Relaxed structures: CdGa2SnO6

In CdGa2SnO6, one Sn atom in 4 was replaced by In, Sb or Bi. All runs used one cell of 40 atoms, in which the atoms and the lattice relaxed.

CdGa2SnO6 (C2/c), relaxed in r2SCAN:
{"group": "C2/c", "cell": {"a": 10.791, "b": 9.237, "c": 5.974, "beta": 112.46}, "sites": [["Cd", "4e", 0, 0.0975, 0.75], ["Ga", "8f", 0.2033, 0.4233, 0.6575], ["O", "8f", 0.0955, 0.2646, 0.6105], ["O", "8f", 0.1157, 0.1007, 0.1853], ["O", "8f", 0.148, 0.4357, 0.3166], ["Sn", "4e", 0, 0.2662, 0.25]]}

In substituting for Sn in CdGa2SnO6 (C2/c), 1 in 4, spin-polarized, relaxed in r2SCAN:
{"group": "C2", "cell": {"a": 12.69, "b": 9.24, "c": 10.844, "beta": 119.78}, "sites": [["Cd", "2a", 0, 0.469, 0], ["Cd", "2b", 0, 0.9714, 0.5], ["Cd", "4c", 0.248, 0.2785, 0.2507], ["Ga", "4c", 0.0418, 0.7949, 0.2471], ["Ga", "4c", 0.0437, 0.2984, 0.7466], ["Ga", "4c", 0.2063, 0.4513, 0.503], ["Ga", "4c", 0.207, 0.9518, 0.0007], ["In", "2a", 0, 0.107, 0], ["O", "4c", 0.0324, 0.7721, 0.6462], ["O", "4c", 0.0356, 0.4393, 0.3895], ["O", "4c", 0.0364, 0.2782, 0.1546], ["O", "4c", 0.0394, 0.9333, 0.8872], ["O", "4c", 0.0687, 0.6373, 0.1652], ["O", "4c", 0.0698, 0.14, 0.6638], ["O", "4c", 0.1825, 0.6086, 0.5888], ["O", "4c", 0.1897, 0.1202, 0.0794], ["O", "4c", 0.2135, 0.8097, 0.3637], ["O", "4c", 0.2145, 0.3149, 0.8595], ["O", "4c", 0.2168, 0.4758, 0.1038], ["O", "4c", 0.2174, 0.9759, 0.6014], ["Sn", "2b", 0, 0.607, 0.5], ["Sn", "4c", 0.2492, 0.6427, 0.2498]]}

In substituting for Sn in CdGa2SnO6 (C2/c), 1 in 4, spin-polarized, relaxed in PBEsol:
{"group": "C2", "cell": {"a": 12.715, "b": 9.232, "c": 10.845, "beta": 119.75}, "sites": [["Cd", "2a", 0, 0.4688, 0], ["Cd", "2b", 0, 0.971, 0.5], ["Cd", "4c", 0.2482, 0.2778, 0.25], ["Ga", "4c", 0.0414, 0.7947, 0.247], ["Ga", "4c", 0.0432, 0.2982, 0.747], ["Ga", "4c", 0.2069, 0.4515, 0.5029], ["Ga", "4c", 0.2072, 0.9529, 0.0014], ["In", "2a", 0, 0.1075, 0], ["O", "4c", 0.0338, 0.7732, 0.6468], ["O", "4c", 0.0365, 0.4389, 0.3901], ["O", "4c", 0.038, 0.2803, 0.1548], ["O", "4c", 0.0398, 0.9331, 0.8877], ["O", "4c", 0.0686, 0.6358, 0.1654], ["O", "4c", 0.0692, 0.1386, 0.6641], ["O", "4c", 0.1826, 0.6103, 0.5878], ["O", "4c", 0.1887, 0.1215, 0.0787], ["O", "4c", 0.2127, 0.8096, 0.3631], ["O", "4c", 0.2136, 0.3149, 0.8588], ["O", "4c", 0.2156, 0.4747, 0.103], ["O", "4c", 0.2157, 0.9745, 0.601], ["Sn", "2b", 0, 0.6071, 0.5], ["Sn", "4c", 0.2494, 0.6423, 0.2496]]}

Sb substituting for Sn in CdGa2SnO6 (C2/c), 1 in 4, relaxed in r2SCAN:
{"group": "C2", "cell": {"a": 12.736, "b": 9.248, "c": 10.795, "beta": 119.28}, "sites": [["Cd", "2a", 0, 0.4755, 0], ["Cd", "2b", 0, 0.9733, 0.5], ["Cd", "4c", 0.2469, 0.7788, 0.748], ["Ga", "4c", 0.0466, 0.298, 0.7492], ["Ga", "4c", 0.0474, 0.7991, 0.2506], ["Ga", "4c", 0.2037, 0.4518, 0.5004], ["Ga", "4c", 0.2044, 0.9505, 0.0003], ["O", "4c", 0.0293, 0.2688, 0.1434], ["O", "4c", 0.0323, 0.775, 0.6485], ["O", "4c", 0.0324, 0.9423, 0.8865], ["O", "4c", 0.0342, 0.4389, 0.3842], ["O", "4c", 0.07, 0.6416, 0.1646], ["O", "4c", 0.0703, 0.1388, 0.6665], ["O", "4c", 0.1768, 0.1087, 0.0855], ["O", "4c", 0.1797, 0.6095, 0.5858], ["O", "4c", 0.2163, 0.3108, 0.865], ["O", "4c", 0.2166, 0.8113, 0.3645], ["O", "4c", 0.2173, 0.4757, 0.1017], ["O", "4c", 0.2179, 0.9759, 0.6022], ["Sb", "2a", 0, 0.1086, 0], ["Sn", "2b", 0, 0.6085, 0.5], ["Sn", "4c", 0.2499, 0.1415, 0.7492]]}

Sb substituting for Sn in CdGa2SnO6 (C2/c), 1 in 4, relaxed in PBEsol:
{"group": "C2", "cell": {"a": 12.766, "b": 9.249, "c": 10.804, "beta": 119.39}, "sites": [["Cd", "2a", 0, 0.475, 0], ["Cd", "2b", 0, 0.973, 0.5], ["Cd", "4c", 0.2469, 0.7793, 0.748], ["Ga", "4c", 0.0463, 0.2976, 0.7492], ["Ga", "4c", 0.0469, 0.7984, 0.2508], ["Ga", "4c", 0.2042, 0.4524, 0.5004], ["Ga", "4c", 0.2049, 0.9511, 0.0002], ["O", "4c", 0.0311, 0.2705, 0.1446], ["O", "4c", 0.0333, 0.9421, 0.8865], ["O", "4c", 0.0338, 0.776, 0.649], ["O", "4c", 0.0348, 0.4391, 0.3844], ["O", "4c", 0.0697, 0.6403, 0.1645], ["O", "4c", 0.07, 0.1377, 0.6664], ["O", "4c", 0.1777, 0.1099, 0.0857], ["O", "4c", 0.1801, 0.6105, 0.5859], ["O", "4c", 0.2157, 0.3106, 0.8649], ["O", "4c", 0.2157, 0.4746, 0.1011], ["O", "4c", 0.2159, 0.8112, 0.3643], ["O", "4c", 0.2164, 0.9748, 0.6015], ["Sb", "2a", 0, 0.1088, 0], ["Sn", "2b", 0, 0.6086, 0.5], ["Sn", "4c", 0.25, 0.1414, 0.7493]]}

Bi substituting for Sn in CdGa2SnO6 (C2/c), 1 in 4, spin-polarized, relaxed in r2SCAN:
{"group": "C2", "cell": {"a": 12.722, "b": 9.296, "c": 10.899, "beta": 119.76}, "sites": [["Bi", "2a", 0, 0.1079, 0], ["Cd", "2a", 0, 0.4751, 0], ["Cd", "2b", 0, 0.9719, 0.5], ["Cd", "4c", 0.2469, 0.7799, 0.7465], ["Ga", "4c", 0.0429, 0.7916, 0.2507], ["Ga", "4c", 0.0436, 0.2992, 0.7443], ["Ga", "4c", 0.2073, 0.4532, 0.5036], ["Ga", "4c", 0.2111, 0.9505, 0.0015], ["O", "4c", 0.0315, 0.7712, 0.644], ["O", "4c", 0.0365, 0.4385, 0.3901], ["O", "4c", 0.0381, 0.2822, 0.1566], ["O", "4c", 0.0442, 0.9261, 0.885], ["O", "4c", 0.0692, 0.1392, 0.6649], ["O", "4c", 0.0704, 0.6372, 0.1677], ["O", "4c", 0.1816, 0.6088, 0.5877], ["O", "4c", 0.1939, 0.1183, 0.0804], ["O", "4c", 0.2131, 0.3148, 0.8584], ["O", "4c", 0.2137, 0.8113, 0.3634], ["O", "4c", 0.2149, 0.476, 0.1042], ["O", "4c", 0.2157, 0.9788, 0.5992], ["Sn", "2b", 0, 0.6055, 0.5], ["Sn", "4c", 0.2496, 0.1427, 0.7485]]}

Bi substituting for Sn in CdGa2SnO6 (C2/c), 1 in 4, spin-polarized, relaxed in PBEsol:
{"group": "C2", "cell": {"a": 12.748, "b": 9.286, "c": 10.902, "beta": 119.73}, "sites": [["Bi", "2a", 0, 0.1077, 0], ["Cd", "2a", 0, 0.4748, 0], ["Cd", "2b", 0, 0.9719, 0.5], ["Cd", "4c", 0.2468, 0.7798, 0.7468], ["Ga", "4c", 0.0426, 0.7918, 0.2505], ["Ga", "4c", 0.0433, 0.2987, 0.7445], ["Ga", "4c", 0.2075, 0.4535, 0.5033], ["Ga", "4c", 0.2114, 0.9512, 0.0019], ["O", "4c", 0.033, 0.7728, 0.6448], ["O", "4c", 0.0371, 0.4385, 0.3901], ["O", "4c", 0.039, 0.2824, 0.1566], ["O", "4c", 0.044, 0.9274, 0.8858], ["O", "4c", 0.0691, 0.138, 0.6651], ["O", "4c", 0.0701, 0.6365, 0.1674], ["O", "4c", 0.1816, 0.6101, 0.5872], ["O", "4c", 0.1933, 0.1189, 0.0808], ["O", "4c", 0.2126, 0.3144, 0.8583], ["O", "4c", 0.213, 0.8115, 0.3629], ["O", "4c", 0.2135, 0.4747, 0.1035], ["O", "4c", 0.2145, 0.9774, 0.5989], ["Sn", "2b", 0, 0.606, 0.5], ["Sn", "4c", 0.2497, 0.1423, 0.7485]]}
